Relaxed structures: Sn2GeSe3

In Sn2GeSe3, every Se atom was replaced by O, S or Te. Each began in the structure of Sn2GeSe3, and the atoms and the lattice relaxed within its symmetry.

Sn2GeO3 (C2/c), unstable to distortion according to a learned potential, relaxed in r2SCAN (VASP):
{"group": "C2/c", "cell": {"a": 6.932, "b": 9.339, "c": 5.956, "beta": 99.74}, "sites": [["Ge", "4e", 0, 0.4293, 0.75], ["O", "4d", 0.25, 0.25, 0.5], ["O", "8f", 0.1407, 0.4265, 0.1247], ["Sn", "4e", 0, 0.1127, 0.75], ["Sn", "4e", 0, 0.2431, 0.25]]}

Sn2GeO3 (C2/c), unstable to distortion according to a learned potential, relaxed in PBEsol (GPAW):
{"group": "C2/c", "cell": {"a": 6.834, "b": 9.289, "c": 5.878, "beta": 97.36}, "sites": [["Ge", "4e", 0, 0.4253, 0.75], ["O", "4d", 0.25, 0.25, 0.5], ["O", "8f", 0.144, 0.4259, 0.1159], ["Sn", "4e", 0, 0.11, 0.75], ["Sn", "4e", 0, 0.2436, 0.25]]}

Sn2GeS3 (C2/c), unstable to distortion according to a learned potential, relaxed in PBEsol (GPAW):
{"group": "C2/c", "cell": {"a": 6.926, "b": 11.827, "c": 6.852, "beta": 109.04}, "sites": [["Ge", "4e", 0, 0.0784, 0.75], ["S", "4c", 0.25, 0.25, 0], ["S", "8f", 0.2291, 0.0774, 0.4921], ["Sn", "4e", 0, 0.2488, 0.25], ["Sn", "4e", 0, 0.4141, 0.75]]}

Sn2GeTe3 (C2/c), unstable to distortion according to a learned potential, relaxed in r2SCAN (VASP):
{"group": "C2/c", "cell": {"a": 7.669, "b": 13.233, "c": 7.632, "beta": 109.36}, "sites": [["Ge", "4e", 0, 0.082, 0.75], ["Sn", "4e", 0, 0.2513, 0.25], ["Sn", "4e", 0, 0.4159, 0.75], ["Te", "4c", 0.25, 0.25, 0], ["Te", "8f", 0.2337, 0.0783, 0.4963]]}

Sn2GeTe3 (C2/c), unstable to distortion according to a learned potential, relaxed in PBEsol (GPAW):
{"group": "C2/c", "cell": {"a": 7.553, "b": 13.057, "c": 7.518, "beta": 109.46}, "sites": [["Ge", "4e", 0, 0.0851, 0.75], ["Sn", "4e", 0, 0.2546, 0.25], ["Sn", "4e", 0, 0.4176, 0.75], ["Te", "4c", 0.25, 0.25, 0], ["Te", "8f", 0.2318, 0.0782, 0.4956]]}

Sn2GeS3 (C2/c), held on the lattice of Sn2GeSe3, relaxed in r2SCAN (VASP):
{"group": "C2/c", "cell": {"a": 7.261, "b": 12.466, "c": 7.202, "beta": 109.13}, "sites": [["Ge", "4e", 0, 0.0597, 0.75], ["S", "4c", 0.25, 0.25, 0], ["S", "8f", 0.218, 0.0767, 0.4708], ["Sn", "4e", 0, 0.2349, 0.25], ["Sn", "4e", 0, 0.3953, 0.75]]}

Sn2GeS3 (C2/c), held on the lattice of Sn2GeSe3, relaxed in PBEsol (GPAW):
{"group": "C2/c", "cell": {"a": 7.156, "b": 12.314, "c": 7.12, "beta": 109.3}, "sites": [["Ge", "4e", 0, 0.0689, 0.75], ["S", "4c", 0.25, 0.25, 0], ["S", "8f", 0.2246, 0.0759, 0.4833], ["Sn", "4e", 0, 0.2385, 0.25], ["Sn", "4e", 0, 0.4056, 0.75]]}
